Relaxed structures: CdB4Sn

One point defect at a time was put into CdB4Sn: Sn-on-Cd antisite; N interstitial. The perfect cell has 24 atoms. Its lattice was held, and the atoms relaxed.

CdB4Sn (Pmmm), relaxed in r2SCAN (VASP):
{"group": "Pmmm", "cell": {"a": 3.154, "b": 4.062, "c": 5.463}, "sites": [["B", "2r", 0, 0.5, 0.3323], ["B", "2t", 0.5, 0.5, 0.1648], ["Cd", "1a", 0, 0, 0], ["Sn", "1d", 0.5, 0, 0.5]]}

A neutral Sn-on-Cd antisite in CdB4Sn (Pmmm), 24-atom cell, relaxed in r2SCAN (VASP):
{"group": "Fmmm", "cell": {"a": 8.125, "b": 10.926, "c": 12.616}, "sites": [["B", "16k", 0.25, 0.1661, 0.25], ["B", "16o", 0.2478, 0.1666, 0.5], ["B", "32p", 0.2463, 0.0829, 0.3747], ["Cd", "4b", 0, 0, 0.5], ["Cd", "8i", 0, 0, 0.2515], ["Sn", "4a", 0, 0, 0], ["Sn", "16m", 0, 0.2471, 0.3741]]}

A neutral Sn-on-Cd antisite in CdB4Sn (Pmmm), 24-atom cell, relaxed in PBEsol (VASP):
{"group": "Fmmm", "cell": {"a": 7.981, "b": 10.91, "c": 12.571}, "sites": [["B", "16k", 0.25, 0.1657, 0.25], ["B", "16o", 0.2482, 0.1662, 0.5], ["B", "32p", 0.2469, 0.0827, 0.3745], ["Cd", "4b", 0, 0, 0.5], ["Cd", "8i", 0, 0, 0.2518], ["Sn", "4a", 0, 0, 0], ["Sn", "16m", 0, 0.2474, 0.374]]}

A neutral N interstitial in CdB4Sn (Pmmm), 24-atom cell, relaxed in r2SCAN (VASP):
{"group": "Fmmm", "cell": {"a": 8.125, "b": 10.926, "c": 12.616}, "sites": [["B", "8h", 0, 0.1634, 0.5], ["B", "8h", 0, 0.1767, 0], ["B", "16m", 0, 0.084, 0.3724], ["B", "16m", 0, 0.09, 0.1303], ["B", "16m", 0, 0.1692, 0.2524], ["Cd", "16j", 0.25, 0.25, 0.1235], ["N", "4a", 0, 0, 0], ["Sn", "8d", 0.25, 0, 0.25], ["Sn", "8g", 0.2166, 0, 0.5]]}

A neutral N interstitial in CdB4Sn (Pmmm), 24-atom cell, relaxed in PBEsol (VASP):
{"group": "Fmmm", "cell": {"a": 7.981, "b": 10.91, "c": 12.571}, "sites": [["B", "8h", 0, 0.1637, 0.5], ["B", "8h", 0, 0.1765, 0], ["B", "16m", 0, 0.0842, 0.3725], ["B", "16m", 0, 0.0899, 0.13], ["B", "16m", 0, 0.1692, 0.2523], ["Cd", "16j", 0.25, 0.25, 0.1238], ["N", "4a", 0, 0, 0], ["Sn", "8d", 0.25, 0, 0.25], ["Sn", "8g", 0.2165, 0, 0.5]]}
